Relaxed structures from a DFT study of Gd on Si's site in Si3N4 (P31c)

They can include metastable forms and reference structures, such as a clean host or a free molecule. Learned potentials proposed many of the starting structures, and made any amorphous part.

A periodic cell (GdN96Si71, charge -1), relaxed in r2SCAN:
168
Lattice="0 13.4278 0 11.6288 6.7139 0 -3.8763 6.7139 -11.2395" pbc="T T T"
Si 2.529 23.603 -11.234
N 5.315 13.409 -11.059
N -2.785 8.892 -11.036
N 1.263 11.34 -11.016
N 1.212 15.573 -11.027
N -2.611 17.995 -11.021
N 4.881 18.195 -10.975
N 1.422 20.135 -11.02
N 5.068 22.287 -11.019
N -2.425 13.581 -10.95
N 2.723 9.376 -9.7
N -1.652 11.133 -9.716
N 2.863 13.141 -9.71
N -1.137 16.066 -9.717
N 2.162 17.84 -9.7
N -1.023 19.837 -9.706
N 6.724 19.841 -9.711
N 6.07 24.55 -9.72
Si 1.332 12.324 -9.591
Si -1.616 12.88 -9.595
Si 6.134 12.867 -9.612
N 0.02 13.444 -9.58
N 7.782 13.392 -9.603
Si 0.326 15.143 -9.594
Si -2.544 18.998 -9.608
Si 5.153 19.065 -9.585
Si 2.24 19.579 -9.588
Si 4.18 21.878 -9.582
Si 8.08 15.094 -9.517
N 3.844 20.207 -9.525
N 6.632 15.881 -9.375
N 0.025 8.955 -8.756
N 7.748 22.38 -8.757
N 3.875 15.68 -8.713
Si -2.307 16.313 -8.463
Si -0.224 7.271 -8.423
Si 1.581 9.62 -8.429
Si -1.318 9.996 -8.445
Si 3.666 13.988 -8.423
Si 2.524 16.716 -8.424
Si 7.531 20.69 -8.439
Si 6.405 23.425 -8.439
Si 5.444 16.32 -8.317
N -2.539 8.795 -8.203
N 1.213 11.305 -8.208
N -2.458 13.441 -8.206
N 5.297 13.432 -8.206
N 1.249 15.551 -8.206
N -2.661 17.997 -8.217
N 5.083 18.03 -8.186
N 1.412 20.162 -8.197
N 5.123 22.28 -8.203
N -1.017 7.014 -6.883
N 2.185 9.033 -6.899
N -1.159 10.809 -6.91
N 6.594 10.814 -6.904
N 2.847 13.73 -6.896
N -1.685 15.741 -6.945
N 2.713 17.533 -6.889
N 6.72 20.448 -6.909
Si 2.242 7.297 -6.78
Si 0.31 11.733 -6.788
Si 8.062 11.736 -6.803
N -0.003 13.434 -6.779
N 7.747 13.438 -6.8
Si -1.635 14.01 -6.794
Si 6.109 14.005 -6.774
Si 9.084 14.537 -6.778
Si 1.319 14.554 -6.785
N 5.96 15.727 -6.763
Si 4.185 18.45 -6.774
N 3.873 20.152 -6.759
Si 5.192 21.271 -6.789
N 0.019 17.919 -5.976
N 3.87 11.189 -5.936
N 7.738 17.88 -5.921
Si -1.338 16.895 -5.709
Si -0.211 6.163 -5.612
Si 2.521 10.159 -5.626
Si 5.445 10.542 -5.629
Si 3.647 12.873 -5.615
Si 6.376 16.862 -5.563
Si 1.573 17.247 -5.618
Si 9.32 17.222 -5.643
Si 7.512 19.575 -5.638
N 1.423 6.704 -5.386
N 5.083 8.854 -5.405
N 1.243 11.32 -5.406
N 9.007 11.326 -5.429
N 5.295 13.376 -5.394
N 8.95 15.543 -5.401
N 1.215 15.56 -5.398
N 5.096 18.019 -5.382
N 9.158 20.105 -5.423
N -1.175 16.058 -4.226
N -1.018 6.384 -4.072
N 2.718 9.328 -4.107
N 6.058 11.105 -4.093
N 2.831 13.123 -4.085
N 2.169 17.828 -4.078
N 9.994 17.773 -4.143
N 6.679 19.829 -4.127
Si 2.235 6.135 -3.96
N 3.86 6.712 -3.966
Si 4.184 8.408 -3.987
Si 1.296 12.308 -3.977
Si 9.077 12.278 -3.971
Si 6.116 12.838 -3.968
N -0.039 13.421 -3.972
N 7.755 13.406 -3.98
Si 0.271 15.133 -3.987
Si 8.063 15.114 -3.97
N 6.601 16.047 -4.043
Si 5.169 19.018 -3.981
Si 9.972 19.496 -4.021
N 7.693 8.89 -3.234
N 0.015 8.936 -3.139
N 3.877 15.665 -3.147
Si 9.271 9.522 -2.984
Si 7.507 7.199 -2.841
Si -0.217 7.257 -2.796
Si 1.584 9.592 -2.829
Si 6.386 9.955 -2.838
Si 3.637 13.986 -2.81
Si 5.439 16.325 -2.795
Si 2.523 16.686 -2.814
Si 10.293 16.681 -2.833
N 1.432 6.745 -2.57
N 5.097 8.819 -2.595
N 8.949 11.228 -2.594
N 1.217 11.273 -2.607
N 5.281 13.452 -2.59
N 1.234 15.531 -2.609
N 9.003 15.546 -2.602
N 5.098 18.015 -2.592
N 9.05 19.87 -2.635
N 9.991 8.687 -1.748
N 2.793 4.03 -1.274
N 6.72 7.025 -1.286
Si 9.979 7.095 -1.323
N 2.221 9.043 -1.303
N 6.567 10.794 -1.317
N 2.833 13.763 -1.264
N 10.6 13.786 -1.266
N 6.032 15.762 -1.257
N 10.483 17.491 -1.289
Si 4.209 5.01 -1.167
N 3.88 6.709 -1.157
Si 2.261 7.317 -1.151
Si 5.189 7.838 -1.17
Si 0.341 11.674 -1.168
Si 8.007 11.763 -1.183
N 0.012 13.348 -1.178
N 7.724 13.476 -1.229
Si 6.104 14.032 -1.171
Si 1.267 14.546 -1.17
Si 9.059 14.567 -1.169
N 0.236 4.704 -0.479
N 3.885 11.208 -0.326
N 7.759 17.913 -0.318
Gd 10.28 10.002 -0.124
Si 1.607 3.868 -0.019
Si 7.538 6.173 -0.008
Si 2.555 10.152 -0.016
Si 5.453 10.548 -0.008
Si 3.656 12.893 -0.002
Si 11.463 12.963 0.001
Si 9.329 17.252 -0.008

A periodic cell (GdN96Si71, charge +1), relaxed in r2SCAN:
168
Lattice="0 13.4278 0 11.6288 6.7139 0 -3.8763 6.7139 -11.2395" pbc="T T T"
Si -2.187 10.56 -11.223
N -2.768 8.95 -11.066
N -2.406 13.088 -11.118
N 5.329 18.312 -11.131
N 1.282 11.344 -11.032
N 5.277 13.483 -11.041
N 1.266 15.566 -11.014
Gd 4.631 15.958 -11.026
N -2.618 18.011 -11.033
N 1.407 20.09 -11.027
N 5.067 22.282 -11.033
N 2.713 9.342 -9.711
N -1.574 11.061 -9.678
N 2.859 13.133 -9.71
N -1.155 16.026 -9.731
N 2.266 17.802 -9.728
N -1.034 19.825 -9.72
N 6.65 19.871 -9.675
N 6.059 24.561 -9.729
Si 1.32 12.305 -9.595
Si -1.61 12.777 -9.583
Si 6.131 12.872 -9.604
N 0.002 13.428 -9.606
N 7.752 13.45 -9.635
Si 0.318 15.121 -9.603
Si 7.969 15.197 -9.626
N 6.464 15.954 -9.597
Si -2.575 19.031 -9.62
Si 2.232 19.563 -9.599
N 3.838 20.16 -9.575
Si 4.181 21.855 -9.598
Si 5.15 19.056 -9.518
N 7.746 22.385 -8.776
N 0.018 8.919 -8.738
N 3.882 15.65 -8.709
Si -2.312 16.32 -8.462
Si 7.531 20.7 -8.461
Si -0.227 7.24 -8.436
Si 1.574 9.6 -8.43
Si -1.333 9.937 -8.416
Si 3.655 13.931 -8.389
Si 2.508 16.696 -8.391
Si 6.396 23.423 -8.446
N -2.459 13.44 -8.251
Si 5.501 16.31 -8.291
N -2.645 8.82 -8.245
N 1.218 11.288 -8.215
N 5.292 13.419 -8.196
N 1.241 15.534 -8.212
N -2.68 18.006 -8.243
N 5.042 17.988 -8.191
N 1.409 20.121 -8.209
N 5.116 22.266 -8.219
N -1.045 7.007 -6.915
N 2.19 9.017 -6.905
N -1.155 10.782 -6.902
N 6.586 10.802 -6.908
N 2.837 13.713 -6.883
N -1.691 15.734 -6.94
N 2.709 17.515 -6.883
N 6.73 20.452 -6.916
Si 2.242 7.285 -6.797
Si 0.311 11.709 -6.791
Si 8.059 11.719 -6.816
N -0.008 13.412 -6.799
N 7.74 13.416 -6.803
Si -1.636 14 -6.818
Si 6.114 13.979 -6.765
Si 1.305 14.534 -6.785
Si 9.051 14.541 -6.823
N 6.024 15.715 -6.782
Si 4.17 18.445 -6.758
N 3.876 20.144 -6.783
Si 5.198 21.268 -6.793
N 0.003 17.9 -5.964
N 3.873 11.172 -5.918
N 7.744 17.892 -5.928
Si -1.348 16.863 -5.668
Si -0.226 6.158 -5.643
Si 2.521 10.136 -5.617
Si 5.453 10.534 -5.618
Si 3.642 12.853 -5.601
Si 6.397 16.87 -5.566
Si 1.559 17.24 -5.612
Si 9.321 17.226 -5.641
Si 7.526 19.587 -5.642
N 1.418 6.682 -5.419
N 5.091 8.846 -5.401
N 1.247 11.3 -5.408
N 8.999 11.304 -5.444
N 5.286 13.376 -5.391
N 8.941 15.545 -5.429
N 1.212 15.551 -5.413
N 5.114 18.029 -5.392
N 9.173 20.106 -5.436
N -1.151 16.039 -4.154
N -1.033 6.401 -4.116
N 2.709 9.31 -4.085
N 6.076 11.11 -4.075
N 2.832 13.108 -4.079
N 6.595 16.044 -4.06
N 2.189 17.822 -4.093
N 9.977 17.794 -4.133
N 6.71 19.846 -4.112
Si 2.239 6.129 -3.997
N 3.869 6.715 -3.973
Si 4.192 8.414 -3.981
Si 1.309 12.281 -3.976
Si 9.067 12.303 -4.034
Si 6.115 12.845 -3.97
N -0.007 13.41 -3.984
N 7.747 13.423 -3.99
Si 0.31 15.116 -3.996
Si 8.059 15.126 -4
Si 5.19 19.029 -3.983
Si 10.001 19.519 -4.031
N 7.77 8.928 -3.178
N 3.886 15.657 -3.163
N -0.018 8.917 -3.097
Si 7.556 7.239 -2.851
Si 9.36 9.58 -2.867
Si -0.25 7.228 -2.807
Si 1.561 9.554 -2.807
Si 6.446 9.965 -2.837
Si 3.633 13.982 -2.816
Si 5.442 16.322 -2.81
Si 2.54 16.685 -2.828
Si 10.28 16.7 -2.83
N 8.967 11.286 -2.651
N 1.403 6.715 -2.621
N 5.132 8.849 -2.591
N 1.217 11.249 -2.599
N 5.271 13.43 -2.587
N 1.248 15.542 -2.62
N 8.965 15.593 -2.62
N 5.123 18.016 -2.602
N 9.139 20.008 -2.637
N 9.932 8.889 -1.435
N 2.816 4.024 -1.287
N 6.778 7.094 -1.261
Si 10.034 7.215 -1.298
N 2.168 8.963 -1.258
Si 8.128 11.842 -1.257
N 10.464 13.695 -1.335
N 2.83 13.765 -1.269
N 6.022 15.752 -1.265
N 10.473 17.52 -1.291
Si 4.229 5.007 -1.185
N 3.904 6.711 -1.19
Si 2.24 7.214 -1.206
Si 5.195 7.847 -1.184
N 6.729 10.736 -1.22
Si 0.334 11.699 -1.18
N 0.026 13.391 -1.186
N 7.691 13.488 -1.214
Si 6.067 14.025 -1.172
Si 1.282 14.589 -1.172
Si 9 14.611 -1.216
N 0.622 5.179 -0.266
N 3.877 11.178 -0.338
N 7.764 17.895 -0.333
Si 10.734 12.576 -0.056
Si 7.524 6.127 -0.01
Si 2.519 10.128 -0.018
Si 5.442 10.555 -0.009
Si 3.629 12.877 -0.014
Si 6.404 16.869 0
Si 9.337 17.244 -0.014

A periodic cell (GdN96Si71, atomic moments summing to 0.8 μB), relaxed in r2SCAN:
168
Lattice="0 13.4278 0 11.6288 6.7139 0 -3.8763 6.7139 -11.2395" pbc="T T T"
Si 7.585 19.704 -11.23
N 5.311 13.403 -11.059
N -2.782 8.897 -11.041
N 1.263 11.339 -11.021
N -2.42 13.582 -10.954
N 1.213 15.573 -11.03
N -2.61 18 -11.024
N 4.917 18.191 -10.989
N 1.424 20.134 -11.024
N 5.07 22.284 -11.024
N 2.724 9.373 -9.705
N -1.646 11.134 -9.712
N 2.862 13.14 -9.713
N -1.138 16.066 -9.721
N 2.17 17.839 -9.707
N -1.022 19.84 -9.71
N 6.728 19.842 -9.711
N 6.071 24.547 -9.725
Si 1.334 12.321 -9.593
Si -1.612 12.882 -9.593
Si 6.13 12.859 -9.612
N 0.022 13.444 -9.581
N 7.78 13.399 -9.61
Si 0.328 15.146 -9.597
Si -2.539 19 -9.609
Si 5.159 19.06 -9.59
Si 2.241 19.576 -9.593
Si 4.181 21.877 -9.586
Si 8.079 15.104 -9.521
N 3.848 20.201 -9.538
N 6.637 15.912 -9.405
N 0.026 8.954 -8.76
N 7.75 22.38 -8.76
N 3.878 15.68 -8.724
Si -2.306 16.314 -8.467
Si -0.221 7.27 -8.427
Si 1.583 9.617 -8.432
Si -1.313 9.994 -8.44
Si 3.666 13.989 -8.428
Si 2.526 16.716 -8.43
Si 7.533 20.694 -8.434
Si 6.406 23.423 -8.442
Si 5.444 16.325 -8.333
N -2.541 8.796 -8.207
N 1.212 11.303 -8.212
N -2.456 13.442 -8.207
N 5.299 13.436 -8.213
N 1.25 15.552 -8.209
N -2.662 17.999 -8.221
N 5.084 18.03 -8.193
N 1.414 20.16 -8.202
N 5.125 22.276 -8.209
N -1.015 7.012 -6.887
N 2.186 9.032 -6.903
N -1.156 10.808 -6.909
N 6.594 10.813 -6.908
N 2.85 13.732 -6.9
N -1.684 15.742 -6.948
N 2.714 17.532 -6.896
N 6.721 20.448 -6.91
Si 2.242 7.298 -6.784
Si 0.313 11.731 -6.79
Si 8.062 11.731 -6.805
N -0.001 13.434 -6.779
N 7.749 13.435 -6.805
Si -1.633 14.014 -6.796
Si 6.108 14.007 -6.779
Si 9.089 14.536 -6.782
Si 1.324 14.556 -6.789
N 5.973 15.729 -6.783
Si 4.185 18.448 -6.78
N 3.874 20.151 -6.767
Si 5.193 21.271 -6.792
N 0.019 17.918 -5.976
N 3.871 11.19 -5.941
N 7.742 17.881 -5.927
Si -1.336 16.894 -5.712
Si -0.208 6.163 -5.616
Si 2.523 10.158 -5.631
Si 5.444 10.541 -5.633
Si 3.648 12.874 -5.62
Si 6.379 16.862 -5.573
Si 1.576 17.248 -5.623
Si 9.32 17.22 -5.647
Si 7.512 19.574 -5.641
N 1.424 6.704 -5.389
N 5.083 8.853 -5.409
N 1.246 11.32 -5.408
N 9.007 11.323 -5.429
N 5.297 13.38 -5.4
N 8.95 15.541 -5.405
N 1.218 15.56 -5.401
N 5.096 18.016 -5.39
N 9.16 20.108 -5.425
N -1.176 16.052 -4.227
N -1.016 6.384 -4.075
N 2.717 9.328 -4.111
N 6.056 11.107 -4.098
N 2.833 13.125 -4.088
N 6.599 16.044 -4.053
N 2.17 17.828 -4.082
N 9.99 17.774 -4.144
N 6.68 19.824 -4.129
Si 2.235 6.134 -3.965
N 3.861 6.71 -3.971
Si 4.183 8.409 -3.992
Si 1.305 12.306 -3.981
Si 9.082 12.277 -3.975
Si 6.113 12.837 -3.974
N -0.035 13.419 -3.972
N 7.757 13.404 -3.982
Si 0.276 15.135 -3.995
Si 8.063 15.116 -3.974
Si 5.169 19.014 -3.989
Si 9.977 19.493 -4.032
N 7.68 8.89 -3.252
N 0.016 8.937 -3.141
N 3.874 15.664 -3.146
Si 9.251 9.523 -3.008
Si 7.496 7.203 -2.848
Si -0.214 7.259 -2.802
Si 1.585 9.594 -2.834
Si 6.377 9.957 -2.844
Si 3.64 13.985 -2.814
Si 5.44 16.323 -2.802
Si 2.522 16.687 -2.821
Si 10.293 16.679 -2.836
N 1.431 6.738 -2.57
N 5.092 8.819 -2.597
N 8.956 11.223 -2.596
N 1.217 11.275 -2.609
N 5.282 13.452 -2.594
N 1.225 15.539 -2.607
N 9.004 15.542 -2.606
N 5.098 18.013 -2.597
N 9.053 19.88 -2.646
N 9.953 8.668 -1.762
N 2.789 4.038 -1.28
N 6.72 7.025 -1.291
Si 9.969 7.077 -1.314
N 2.22 9.045 -1.307
N 6.574 10.789 -1.32
N 2.832 13.761 -1.268
N 10.603 13.784 -1.27
N 6.035 15.76 -1.265
N 10.48 17.496 -1.294
Si 4.215 5.013 -1.173
N 3.881 6.71 -1.16
Si 2.263 7.321 -1.157
Si 5.19 7.841 -1.173
Si 0.341 11.67 -1.171
Si 8.012 11.754 -1.187
N 0.009 13.353 -1.178
N 7.726 13.468 -1.232
Si 6.104 14.031 -1.175
Si 1.276 14.548 -1.176
Si 9.06 14.565 -1.173
N 0.256 4.716 -0.457
N 3.887 11.208 -0.33
N 7.759 17.911 -0.325
Gd 10.309 9.997 -0.175
Si 1.635 3.861 -0.008
Si 7.53 6.169 -0.01
Si 2.556 10.154 -0.019
Si 5.455 10.548 -0.012
Si 3.658 12.891 -0.005
Si 6.406 16.885 0
Si 9.327 17.25 -0.012

A periodic cell (GdN48Si35, charge -1), relaxed in r2SCAN:
84
Lattice="3.8763 -6.7139 5.6197 -7.7525 0 5.6197 -3.8763 -6.7139 -5.6197" pbc="T T T"
N -3.855 -6.705 -3.997
N -2.67 -8.838 -2.615
N -6.332 -6.724 -2.558
N -2.645 -4.55 -2.613
N -1.694 -11.277 -1.427
N -4.956 -9.378 -1.256
N -1.025 -6.351 -1.282
N -1.136 -2.629 -1.288
Si -3.503 -8.319 -1.18
N -3.876 -6.64 -1.211
N -8.773 -6.387 -1.243
Si -2.543 -5.541 -1.195
N -5.613 -4.393 -1.153
Si -5.5 -6.12 -1.147
Si -6.178 -9.562 -0.002
Si -0.197 -7.307 -0.041
Si -7.953 -7.248 0.019
Si -2.271 -2.895 -0.004
Si -5.214 -3.256 0.061
Gd -3.167 -10.928 0.212
N -2.777 -8.734 0.245
N -6.297 -6.76 0.232
N -2.655 -4.564 0.225
N -5.549 -9.034 1.548
N -8.75 -7.026 1.543
N -1.021 -7.001 1.513
N -1.666 -2.293 1.526
Si 0.239 -11.671 1.618
Si -10.297 -7.819 1.635
Si -2.529 -7.835 1.623
N -4.999 -4.066 1.571
N -1.284 -10.975 1.669
Si -5.469 -7.28 1.669
N -3.857 -6.683 1.694
Si -3.536 -5.002 1.655
Si -1.601 -0.549 1.652
N -3.854 -11.173 2.54
N -7.733 -4.467 2.49
N 0.042 -4.476 2.457
Si -7.957 -6.155 2.825
Si -0.179 -6.179 2.761
Si -6.167 -3.819 2.816
Si 1.638 -3.813 2.795
Si -9.102 -3.43 2.763
Si -1.295 -3.439 2.784
Si -4.087 -12.886 2.866
Si -2.231 -10.503 2.935
Si -5.238 -10.135 2.867
N -6.478 -11.329 3.034
N 1.395 -6.856 3.01
N -6.301 -6.66 3.034
N -2.594 -4.575 3.032
N -6.511 -2.128 3.027
N -2.619 -8.815 3.066
Si 2.288 -6.217 4.34
N -5.528 -4.375 4.335
N -4.979 -9.35 4.366
N -0.954 -6.326 4.372
Si -2.537 -5.57 4.447
Si -7.412 -1.722 4.448
Si -6.453 -12.284 4.49
Si -3.545 -8.402 4.471
N -3.849 -6.69 4.479
Si -5.493 -6.11 4.475
N -7.66 -8.843 5.125
N 0.022 -8.96 5.314
N -3.855 -2.214 5.273
Si -6.274 -9.57 5.581
Si -0.21 -7.298 5.622
Si -5.204 -3.251 5.603
N 1.425 -6.701 5.83
N -6.479 -2.107 5.831
N -6.543 -11.282 5.853
N -2.585 -8.777 5.856
N -6.315 -6.618 5.873
N -2.585 -4.558 5.852
N -5.515 -9.03 7.102
N -4.973 -4.044 7.122
Si -5.502 -7.311 7.218
N -1.002 -6.986 7.162
Si -2.55 -7.806 7.282
N -3.865 -6.69 7.272
Si -3.538 -4.994 7.271
N -3.842 -6.755 10.06

A periodic cell (GdN48Si35, charge +1), relaxed in HSE06:
84
Lattice="3.8763 -6.7139 5.6197 -7.7525 0 5.6197 -3.8763 -6.7139 -5.6197" pbc="T T T"
N -3.859 -6.675 -4.009
N -2.651 -8.84 -2.646
N -6.346 -6.71 -2.566
N -2.67 -4.524 -2.623
N -1.687 -11.247 -1.436
Si -3.481 -8.279 -1.251
N -1.167 -6.432 -1.321
N -1.138 -2.617 -1.254
N -4.875 -9.386 -1.213
N -3.925 -6.638 -1.21
N -8.797 -6.37 -1.244
Si -2.63 -5.505 -1.216
Si -5.546 -6.12 -1.145
N -5.612 -4.391 -1.144
Si -6.164 -9.567 -0.005
Si -0.889 -7.547 -0.044
Si -7.988 -7.266 0.005
Si -2.274 -2.881 0.021
N -2.41 -8.525 0.116
Si -5.2 -3.26 0.079
Gd -3.134 -10.89 0.214
N -6.335 -6.777 0.221
N -2.681 -4.554 0.222
N -5.45 -9.042 1.513
N -8.772 -7.016 1.526
N -1.66 -2.27 1.545
Si 0.219 -11.638 1.615
N -1.289 -10.905 1.643
Si -10.308 -7.808 1.602
Si -5.506 -7.286 1.644
N -1.107 -6.956 1.571
N -5.017 -4.08 1.589
Si -1.609 -0.526 1.647
Si -2.596 -7.782 1.72
N -3.905 -6.675 1.681
Si -3.545 -4.985 1.666
N 0.037 -4.473 2.433
N -3.843 -11.193 2.519
N -7.743 -4.521 2.568
Si -5.205 -10.152 2.846
Si -7.991 -6.201 2.841
Si -0.181 -6.16 2.765
Si -6.179 -3.858 2.846
Si 1.624 -3.833 2.759
Si -9.071 -3.464 2.842
Si -1.279 -3.426 2.787
Si -4.104 -12.894 2.86
Si -2.235 -10.529 2.948
N -6.486 -11.294 3.019
N -2.658 -8.846 3.047
N 1.397 -6.836 2.977
N -6.345 -6.735 3.022
N -2.587 -4.553 3.036
N -6.518 -2.16 3.036
Si 2.283 -6.202 4.328
N -4.93 -9.384 4.361
N -3.824 -6.697 4.446
N -0.943 -6.311 4.37
Si -5.493 -6.207 4.422
Si -2.526 -5.559 4.443
N -5.561 -4.461 4.37
Si -6.472 -12.258 4.465
Si -3.518 -8.4 4.481
Si -7.407 -1.718 4.452
N 0.026 -8.948 5.336
N -3.85 -2.236 5.277
N -7.118 -8.228 5.382
Si -0.222 -7.286 5.628
Si -5.202 -3.285 5.591
Si -6.061 -9.573 5.656
N -6.262 -7.057 5.74
N -6.64 -11.18 5.799
N 1.41 -6.652 5.826
N -2.577 -4.556 5.85
N -6.462 -2.113 5.819
N -2.57 -8.78 5.854
N -4.996 -4.099 7.099
N -5.39 -9.089 7.168
N -1.014 -6.99 7.165
Si -2.543 -7.826 7.292
Si -5.461 -7.381 7.258
N -3.861 -6.701 7.269
Si -3.533 -5.005 7.254
N -3.847 -6.741 10.057

A periodic cell (GdN48Si35, charge -1), relaxed in HSE06:
84
Lattice="3.8763 -6.7139 5.6197 -7.7525 0 5.6197 -3.8763 -6.7139 -5.6197" pbc="T T T"
N -3.84 -6.77 -3.968
N -2.67 -8.916 -2.572
N -6.348 -6.698 -2.57
N -2.536 -4.616 -2.583
N -5.059 -9.33 -1.312
N -1.021 -6.367 -1.256
N -1.144 -2.636 -1.27
Si -3.625 -8.361 -1.183
N -3.903 -6.641 -1.22
N -8.797 -6.373 -1.249
Si -5.532 -6.097 -1.148
Si -2.548 -5.57 -1.145
N -5.689 -4.377 -1.134
Gd -1.354 -10.139 -0.102
Si -6.174 -9.583 -0.004
Si -7.974 -7.247 0.009
Si -0.167 -7.188 0.008
Si -5.238 -3.236 0.048
Si -2.307 -2.877 0.004
N -6.332 -6.736 0.238
N -2.684 -4.557 0.234
N -2.889 -8.666 0.263
N -1.069 -7.02 1.506
N -1.686 -2.303 1.529
N -5.597 -9.015 1.551
Si -2.62 -7.791 1.645
N -8.77 -7.033 1.555
N -5.014 -4.039 1.56
Si 0.332 -11.777 1.735
Si -10.286 -7.884 1.663
Si -5.522 -7.278 1.671
N -3.921 -6.649 1.717
Si -3.574 -4.981 1.668
Si -1.623 -0.559 1.65
N -1.124 -11.003 1.873
N -0.051 -4.531 2.41
N -3.872 -11.177 2.5
N -7.719 -4.478 2.486
Si 1.527 -3.904 2.653
Si -4.103 -12.853 2.831
Si -5.219 -10.152 2.811
Si -7.975 -6.154 2.833
Si -0.247 -6.226 2.798
Si -6.167 -3.813 2.802
Si -1.352 -3.453 2.79
Si -9.056 -3.437 2.8
Si -2.313 -10.533 2.92
N -6.504 -11.31 3.03
N -2.654 -8.821 3.045
N 1.295 -6.987 3.014
N -2.636 -4.587 3.045
N -6.54 -2.135 3.032
N -6.334 -6.679 3.062
N 2.241 -4.74 3.893
N -4.956 -9.381 4.348
Si 2.219 -6.333 4.32
N -5.531 -4.377 4.305
N -1.034 -6.395 4.354
Si -6.484 -12.306 4.459
Si -3.54 -8.399 4.463
N -3.874 -6.7 4.489
Si -5.496 -6.102 4.472
Si -2.56 -5.574 4.468
Si -7.416 -1.736 4.47
N -7.51 -8.737 5.174
N -0.003 -8.939 5.323
N -3.854 -2.2 5.263
Si -6.133 -9.579 5.6
Si -0.228 -7.253 5.634
Si -5.181 -3.246 5.554
N -6.664 -11.259 5.833
N 1.431 -6.738 5.821
N -2.663 -4.556 5.848
N -6.475 -2.133 5.839
N -2.614 -8.769 5.863
N -6.307 -6.563 5.911
N -5.021 -4.051 7.049
N -5.47 -9.05 7.114
Si -5.517 -7.316 7.244
N -1.031 -6.992 7.171
Si -2.568 -7.799 7.289
N -3.896 -6.69 7.304
Si -3.587 -4.984 7.273
N -3.869 -6.782 10.08

A periodic cell (GdN48Si35, net moment 1 μB), relaxed in HSE06:
84
Lattice="3.8763 -6.7139 5.6197 -7.7525 0 5.6197 -3.8763 -6.7139 -5.6197" pbc="T T T"
N -3.85 -6.76 -3.968
N -2.659 -8.918 -2.566
N -6.352 -6.7 -2.571
N -2.571 -4.602 -2.582
N -5.062 -9.341 -1.303
N -1.045 -6.355 -1.262
N -1.148 -2.633 -1.251
Si -3.626 -8.38 -1.174
N -3.913 -6.662 -1.212
N -8.804 -6.376 -1.249
Si -5.54 -6.107 -1.151
N -5.661 -4.384 -1.18
Si -2.589 -5.564 -1.149
Gd -1.21 -10.016 -0.2
Si -6.181 -9.59 0
Si -7.986 -7.255 0.01
Si -0.235 -7.078 0.049
Si -5.237 -3.256 0.033
Si -2.315 -2.878 0.017
N -6.346 -6.737 0.235
N -2.693 -4.562 0.237
N -2.835 -8.68 0.252
N -5.591 -9.021 1.549
N -1.085 -7.004 1.535
N -1.691 -2.31 1.542
Si -2.634 -7.804 1.646
N -8.781 -7.031 1.556
N -5.033 -4.059 1.553
Si 0.309 -11.766 1.723
Si -10.297 -7.878 1.667
Si -5.527 -7.286 1.657
N -3.928 -6.661 1.71
Si -3.585 -4.989 1.667
Si -1.631 -0.57 1.656
N -1.147 -10.965 1.766
N -0.075 -4.534 2.402
N -3.88 -11.191 2.491
N -7.73 -4.486 2.499
Si 1.495 -3.911 2.666
Si -4.105 -12.864 2.83
Si -5.214 -10.162 2.801
Si -7.98 -6.159 2.824
Si -0.256 -6.214 2.83
Si -6.176 -3.816 2.803
Si -9.057 -3.45 2.84
Si -1.375 -3.458 2.798
Si -2.313 -10.543 2.873
N -6.531 -11.287 3.041
N -2.643 -8.831 3.033
N 1.301 -6.958 3.012
N -6.544 -2.14 3.042
N -6.342 -6.691 3.051
N -2.655 -4.596 3.051
N 2.151 -4.716 3.965
N -4.917 -9.401 4.343
N -5.546 -4.392 4.314
N -1.041 -6.402 4.368
Si 2.203 -6.32 4.358
Si -5.476 -6.11 4.424
Si -6.481 -12.304 4.452
Si -3.508 -8.407 4.455
N -3.871 -6.715 4.486
Si -2.564 -5.577 4.474
Si -7.421 -1.728 4.478
N -7.305 -8.568 5.206
N -0.009 -8.95 5.323
N -3.869 -2.216 5.288
Si -6.002 -9.607 5.639
Si -0.235 -7.269 5.645
Si -5.198 -3.261 5.571
N -6.657 -11.225 5.824
N 1.422 -6.77 5.83
N -6.485 -2.135 5.849
N -2.609 -8.784 5.863
N -6.307 -6.62 5.885
N -2.673 -4.562 5.854
N -5.056 -4.105 7.059
N -5.428 -9.055 7.151
N -1.036 -7.003 7.177
Si -2.561 -7.817 7.292
Si -5.492 -7.331 7.284
N -3.888 -6.699 7.305
Si -3.587 -4.995 7.271
N -3.879 -6.764 10.085
